Relaxed structures: Ti2Pt3Ni3

In Ti2Pt3Ni3, one Ti atom in 8 was replaced by Mn or Hf. All runs used one cell of 32 atoms, in which the atoms and the lattice relaxed.

Ti2Pt3Ni3 (Pmmm), relaxed in HSE06:
{"group": "Pmmm", "cell": {"a": 3.695, "b": 3.789, "c": 7.544}, "sites": [["Ni", "1a", 0, 0, 0], ["Ni", "1c", 0, 0, 0.5], ["Ni", "1f", 0.5, 0.5, 0], ["Pt", "1h", 0.5, 0.5, 0.5], ["Pt", "2s", 0.5, 0, 0.2413], ["Ti", "2r", 0, 0.5, 0.242]]}

Ti2Pt3Ni3 (Pmmm), relaxed in HSE03:
{"group": "Pmmm", "cell": {"a": 3.7, "b": 3.791, "c": 7.549}, "sites": [["Ni", "1b", 0.5, 0, 0], ["Ni", "1e", 0, 0.5, 0], ["Ni", "1g", 0, 0.5, 0.5], ["Pt", "1d", 0.5, 0, 0.5], ["Pt", "2t", 0.5, 0.5, 0.2412], ["Ti", "2q", 0, 0, 0.242]]}

Mn substituting for Ti in Ti2Pt3Ni3 (Pmmm), 1 in 8, spin-polarized, relaxed in r2SCAN:
{"group": "Fmm2", "cell": {"a": 7.589, "b": 14.867, "c": 15.077}, "sites": [["Mn", "4a", 0, 0, 0.881], ["Ni", "8b", 0.25, 0.25, 0.0007], ["Ni", "8b", 0.25, 0.25, 0.2497], ["Ni", "8c", 0, 0.1252, 0.5007], ["Ni", "8c", 0, 0.1275, 0.0004], ["Ni", "8d", 0.2445, 0, 0.5003], ["Ni", "8d", 0.2484, 0, 0.2487], ["Pt", "8c", 0, 0.1247, 0.2494], ["Pt", "8c", 0, 0.1258, 0.7496], ["Pt", "16e", 0.2483, 0.1259, 0.3798], ["Pt", "16e", 0.2494, 0.1248, 0.12], ["Ti", "4a", 0, 0, 0.1207], ["Ti", "4a", 0, 0, 0.379], ["Ti", "4a", 0, 0, 0.62], ["Ti", "8c", 0, 0.2487, 0.3792], ["Ti", "8c", 0, 0.2495, 0.6212]]}

Mn substituting for Ti in Ti2Pt3Ni3 (Pmmm), 1 in 8, spin-polarized, relaxed in PBEsol:
{"group": "Fmm2", "cell": {"a": 7.543, "b": 14.821, "c": 14.97}, "sites": [["Mn", "4a", 0, 0, 0.1192], ["Ni", "8b", 0.25, 0.25, 0.2502], ["Ni", "8b", 0.25, 0.25, 0.4995], ["Ni", "8c", 0, 0.125, 0.4995], ["Ni", "8c", 0, 0.1268, 0.9999], ["Ni", "8d", 0.2464, 0, 0.4999], ["Ni", "8d", 0.2489, 0, 0.7509], ["Pt", "8c", 0, 0.1246, 0.7504], ["Pt", "8c", 0, 0.1254, 0.2502], ["Pt", "16e", 0.2492, 0.1254, 0.6202], ["Pt", "16e", 0.2495, 0.1249, 0.8799], ["Ti", "4a", 0, 0, 0.3799], ["Ti", "4a", 0, 0, 0.621], ["Ti", "4a", 0, 0, 0.8792], ["Ti", "8c", 0, 0.2486, 0.6209], ["Ti", "8c", 0, 0.2495, 0.3787]]}

Hf substituting for Ti in Ti2Pt3Ni3 (Pmmm), 1 in 8, relaxed in r2SCAN:
{"group": "Fmm2", "cell": {"a": 7.616, "b": 14.928, "c": 15.139}, "sites": [["Hf", "4a", 0, 0, 0.8795], ["Ni", "8b", 0.25, 0.25, 0.0008], ["Ni", "8b", 0.25, 0.25, 0.2495], ["Ni", "8c", 0, 0.1253, 0.5006], ["Ni", "8c", 0, 0.1281, 0.0015], ["Ni", "8d", 0.2431, 0, 0.5011], ["Ni", "8d", 0.2472, 0, 0.2483], ["Pt", "8c", 0, 0.1252, 0.2494], ["Pt", "8c", 0, 0.1269, 0.7489], ["Pt", "16e", 0.2459, 0.1272, 0.3797], ["Pt", "16e", 0.2499, 0.125, 0.1204], ["Ti", "4a", 0, 0, 0.1207], ["Ti", "4a", 0, 0, 0.3787], ["Ti", "4a", 0, 0, 0.6216], ["Ti", "8c", 0, 0.2488, 0.8792], ["Ti", "8c", 0, 0.2499, 0.1206]]}

Hf substituting for Ti in Ti2Pt3Ni3 (Pmmm), 1 in 8, relaxed in PBEsol:
{"group": "Fmm2", "cell": {"a": 7.577, "b": 14.878, "c": 15.048}, "sites": [["Hf", "4a", 0, 0, 0.8796], ["Ni", "8b", 0.25, 0.25, 0.0008], ["Ni", "8b", 0.25, 0.25, 0.2494], ["Ni", "8c", 0, 0.1252, 0.5006], ["Ni", "8c", 0, 0.1281, 0.0015], ["Ni", "8d", 0.2431, 0, 0.5011], ["Ni", "8d", 0.2472, 0, 0.2483], ["Pt", "8c", 0, 0.1252, 0.2494], ["Pt", "8c", 0, 0.1269, 0.7489], ["Pt", "16e", 0.2459, 0.1272, 0.3796], ["Pt", "16e", 0.2499, 0.125, 0.1204], ["Ti", "4a", 0, 0, 0.1207], ["Ti", "4a", 0, 0, 0.3786], ["Ti", "4a", 0, 0, 0.6216], ["Ti", "8c", 0, 0.2489, 0.8791], ["Ti", "8c", 0, 0.2499, 0.1207]]}

Hf substituting for Ti in Ti2Pt3Ni3 (Pmmm), 1 in 8, relaxed in HSE06:
{"group": "Fmm2", "cell": {"a": 7.604, "b": 14.868, "c": 15.121}, "sites": [["Hf", "4a", 0, 0, 0.1203], ["Ni", "8b", 0.25, 0.25, 0.2508], ["Ni", "8b", 0.25, 0.25, 0.499], ["Ni", "8c", 0, 0.1254, 0.4993], ["Ni", "8c", 0, 0.1282, 0.9986], ["Ni", "8d", 0.2431, 0, 0.4992], ["Ni", "8d", 0.2477, 0, 0.7514], ["Pt", "8c", 0, 0.1252, 0.7507], ["Pt", "8c", 0, 0.1271, 0.2511], ["Pt", "16e", 0.2457, 0.1275, 0.6207], ["Pt", "16e", 0.2499, 0.1249, 0.8794], ["Ti", "4a", 0, 0, 0.3785], ["Ti", "4a", 0, 0, 0.6215], ["Ti", "4a", 0, 0, 0.8786], ["Ti", "8c", 0, 0.2489, 0.121], ["Ti", "8c", 0, 0.2499, 0.8793]]}

Hf substituting for Ti in Ti2Pt3Ni3 (Pmmm), 1 in 8, relaxed in HSE03:
{"group": "Fmm2", "cell": {"a": 7.61, "b": 14.884, "c": 15.131}, "sites": [["Hf", "4a", 0, 0, 0.8797], ["Ni", "8b", 0.25, 0.25, 0.001], ["Ni", "8b", 0.25, 0.25, 0.2492], ["Ni", "8c", 0, 0.1254, 0.5007], ["Ni", "8c", 0, 0.1282, 0.0014], ["Ni", "8d", 0.2431, 0, 0.5008], ["Ni", "8d", 0.2476, 0, 0.2486], ["Pt", "8c", 0, 0.1252, 0.2493], ["Pt", "8c", 0, 0.1271, 0.7489], ["Pt", "16e", 0.2457, 0.1274, 0.3794], ["Pt", "16e", 0.2499, 0.1249, 0.1206], ["Ti", "4a", 0, 0, 0.1213], ["Ti", "4a", 0, 0, 0.3785], ["Ti", "4a", 0, 0, 0.6216], ["Ti", "8c", 0, 0.2488, 0.879], ["Ti", "8c", 0, 0.2499, 0.1208]]}
